Relaxed structures: SnWO5

In SnWO5, every Sn atom was replaced by Ti or Ge. Each began in the structure of SnWO5, and the atoms and the lattice relaxed within its symmetry.

TiWO5 (Pmm2), held on the lattice of SnWO5, relaxed in PBE (VASP):
{"group": "Pmm2", "cell": {"a": 3.845, "b": 7.755, "c": 6.273}, "sites": [["O", "1a", 0, 0, 0.143], ["O", "1b", 0, 0.5, 0.7965], ["O", "1c", 0.5, 0, 0.4592], ["O", "1d", 0.5, 0.5, 0.4989], ["O", "2g", 0, 0.1613, 0.7086], ["O", "2g", 0, 0.3021, 0.3346], ["O", "2h", 0.5, 0.2583, 0.0126], ["Ti", "2g", 0, 0.2311, 0.0264], ["W", "1a", 0, 0, 0.5052], ["W", "1b", 0, 0.5, 0.5071]]}
